Relaxed structures: Mo2SSe3

One point defect at a time was put into Mo2SSe3: S vacancy; S-on-Mo antisite (next to 3 S and 3 Se); S interstitial. The perfect cell has 24 atoms. Its lattice was held, and the atoms relaxed.

A neutral S interstitial in Mo2SSe3 (P3m1), 24-atom cell, relaxed in PBE+D3(BJ) (GPAW):
25
Lattice="6.4846 0 0 -3.2423 5.6158 0 0 0 12.5424" pbc="T T T"
Se 4.932 0.94 1.284
Se 1.683 0.951 1.296
Se 0.096 3.779 1.278
Se 3.297 3.771 1.284
Mo 0.029 1.929 2.929
Mo 3.338 1.907 2.935
Mo -1.539 4.646 2.929
Mo 1.696 4.703 2.985
Se 1.626 0.918 4.439
Se 4.947 0.973 4.64
Se 3.334 3.767 4.64
Se 0.07 3.764 4.682
Se 2.662 1.517 6.51
Se 0.058 1.848 8.11
Se -1.595 4.712 8.11
Se 1.682 4.695 8.085
S 3.32 1.897 8.528
Mo 0.041 3.748 9.768
Mo 1.647 0.931 9.88
Mo 4.943 0.924 9.854
Mo 3.289 3.788 9.854
S 0.043 1.909 11.334
S -1.55 4.668 11.334
S 1.64 4.67 11.318
S 3.302 1.886 11.368
